Relaxed structures: MoReS4

Sheets with different numbers of (001) layers were taken from layered MoReS4, stacked as in the bulk. Indices refer to the conventional cell of the ordered crystal (Pm). On the hexagonal axes of the simpler crystal in which Mo and Re aren't told apart, (001) is of the type {0001}. Each sheet stands free in vacuum, and its atoms and in-plane lattice relaxed.

MoReS4 (Pm), relaxed in r2SCAN+D3(BJ) (VASP):
{"group": "Pm", "cell": {"a": 5.522, "b": 3.149, "c": 6.383, "beta": 106.67}, "sites": [["Mo", "1b", 0.5186, 0.5, 0.0013], ["Re", "1a", 0.9809, 0, 0.0001], ["S", "1a", 0.5797, 0, 0.7379], ["S", "1a", 0.7546, 0, 0.2636], ["S", "1b", 0.0865, 0.5, 0.7565], ["S", "1b", 0.2476, 0.5, 0.2446]]}

MoReS4 (Pm), relaxed in rev-vdW-DF2 (VASP):
{"group": "Pm", "cell": {"a": 5.497, "b": 3.133, "c": 6.404, "beta": 106.55}, "sites": [["Mo", "1b", 0.5188, 0.5, 0.0014], ["Re", "1a", 0.9802, 0, 0], ["S", "1a", 0.5777, 0, 0.7335], ["S", "1a", 0.7559, 0, 0.268], ["S", "1b", 0.0861, 0.5, 0.753], ["S", "1b", 0.2493, 0.5, 0.248]]}

A sheet of MoReS4 (Pm), 1 layer, relaxed in r2SCAN+D3(BJ) (VASP):
6
Lattice="5.5414 0 0 0 3.1396 0 0 0 16.2816" pbc="T T F"
S 3.692 0 6.524
S 0.93 1.57 6.653
Re 5.422 0 8.14
Mo 2.882 1.57 8.14
S 0.93 1.57 9.628
S 3.692 0 9.757

A sheet of MoReS4 (Pm), 1 layer, relaxed in rev-vdW-DF2 (VASP):
6
Lattice="5.5136 0 0 0 3.113 0 0 0 16.2816" pbc="T T F"
S 3.671 0 6.487
S 0.931 1.556 6.63
Re 5.384 0 8.14
Mo 2.873 1.556 8.14
S 0.931 1.556 9.65
S 3.671 0 9.793

A sheet of MoReS4 (Pm), 2 layers, relaxed in r2SCAN+D3(BJ) (VASP):
12
Lattice="5.5256 0 0 0 3.1452 0 0 0 22.4187" pbc="T T F"
S 3.68 0 6.525
S 0.924 1.573 6.645
Re 5.412 0 8.133
Mo 2.866 1.573 8.139
S 0.919 1.573 9.629
S 3.684 0 9.749
S 1.854 0 12.667
S 4.623 1.573 12.789
Re 3.584 0 14.281
Mo 1.042 1.573 14.283
S 4.621 1.573 15.77
S 1.854 0 15.897

A sheet of MoReS4 (Pm), 2 layers, relaxed in rev-vdW-DF2 (VASP):
12
Lattice="5.5004 0 0 0 3.1239 0 0 0 22.4187" pbc="T T F"
S 3.661 0 6.486
S 0.925 1.562 6.616
Re 5.382 0 8.126
Mo 2.856 1.562 8.133
S 0.92 1.562 9.649
S 3.667 0 9.779
S 1.843 0 12.638
S 4.606 1.562 12.768
Re 3.561 0 14.287
Mo 1.038 1.562 14.29
S 4.604 1.562 15.8
S 1.842 0 15.934
